Relaxed structures: YSc2N3

One point defect at a time was put into YSc2N3: N vacancy (next to 6 Sc); Y-on-Sc antisite (site 3 of 3); Y vacancy. The perfect cell has 48 atoms. Its lattice was held, and the atoms relaxed.

YSc2N3 (P4/mmm), relaxed in LDA (VASP):
{"group": "P4/mmm", "cell": {"a": 3.246, "c": 13.7}, "sites": [["N", "1a", 0, 0, 0], ["N", "1d", 0.5, 0.5, 0.5], ["N", "2g", 0, 0, 0.3421], ["N", "2h", 0.5, 0.5, 0.1692], ["Sc", "1b", 0, 0, 0.5], ["Sc", "1c", 0.5, 0.5, 0], ["Sc", "2h", 0.5, 0.5, 0.3415], ["Y", "2g", 0, 0, 0.1704]]}

A neutral N vacancy (next to 6 Sc) in YSc2N3 (P4/mmm), 48-atom cell, relaxed in LDA (VASP):
{"group": "I4/mmm", "cell": {"a": 6.493, "c": 27.4}, "sites": [["N", "2b", 0, 0, 0.5], ["N", "4c", 0, 0.5, 0], ["N", "4e", 0, 0, 0.1625], ["N", "4e", 0, 0, 0.3361], ["N", "8f", 0.25, 0.25, 0.25], ["N", "8g", 0, 0.5, 0.1653], ["N", "16m", 0.2488, 0.2488, 0.0786], ["Sc", "4d", 0, 0.5, 0.25], ["Sc", "4e", 0, 0, 0.0835], ["Sc", "4e", 0, 0, 0.2504], ["Sc", "4e", 0, 0, 0.4185], ["Sc", "8g", 0, 0.5, 0.0794], ["Sc", "8h", 0.2408, 0.2408, 0.5], ["Y", "16m", 0.2497, 0.2497, 0.3348]]}

A neutral Y-on-Sc antisite (site 3 of 3) in YSc2N3 (P4/mmm), 48-atom cell, relaxed in LDA (VASP):
{"group": "I4/mmm", "cell": {"a": 6.493, "c": 27.4}, "sites": [["N", "4d", 0, 0.5, 0.25], ["N", "4e", 0, 0, 0.0798], ["N", "4e", 0, 0, 0.2498], ["N", "4e", 0, 0, 0.4179], ["N", "8g", 0, 0.5, 0.0793], ["N", "8h", 0.2444, 0.2444, 0], ["N", "16m", 0.2497, 0.2497, 0.1657], ["Sc", "2a", 0, 0, 0], ["Sc", "4c", 0, 0.5, 0], ["Sc", "8f", 0.25, 0.25, 0.25], ["Sc", "16m", 0.2482, 0.2482, 0.0803], ["Y", "2b", 0, 0, 0.5], ["Y", "4e", 0, 0, 0.1653], ["Y", "4e", 0, 0, 0.3344], ["Y", "8g", 0, 0.5, 0.1651]]}

A neutral Y vacancy in YSc2N3 (P4/mmm), 48-atom cell, spin-polarized, relaxed in LDA (VASP):
{"group": "I4mm", "cell": {"a": 6.493, "c": 27.4}, "sites": [["N", "2a", 0, 0, 0.0786], ["N", "2a", 0, 0, 0.2468], ["N", "2a", 0, 0, 0.4242], ["N", "2a", 0, 0, 0.579], ["N", "2a", 0, 0, 0.7502], ["N", "2a", 0, 0, 0.9212], ["N", "4b", 0, 0.5, 0.0786], ["N", "4b", 0, 0.5, 0.251], ["N", "4b", 0, 0.5, 0.4204], ["N", "8c", 0.2413, 0.2413, 0.8339], ["N", "8c", 0.2497, 0.2497, 0.9996], ["N", "8c", 0.2499, 0.2499, 0.6622], ["Sc", "2a", 0, 0, 0.5005], ["Sc", "2a", 0, 0, 0.9988], ["Sc", "4b", 0, 0.5, 0], ["Sc", "8c", 0.2445, 0.2445, 0.4196], ["Sc", "8c", 0.2446, 0.2446, 0.2538], ["Sc", "8c", 0.2498, 0.2498, 0.5797], ["Y", "2a", 0, 0, 0.1644], ["Y", "2a", 0, 0, 0.6665], ["Y", "2a", 0, 0, 0.8358], ["Y", "4b", 0, 0.5, 0.1657], ["Y", "4b", 0, 0.5, 0.3361]]}
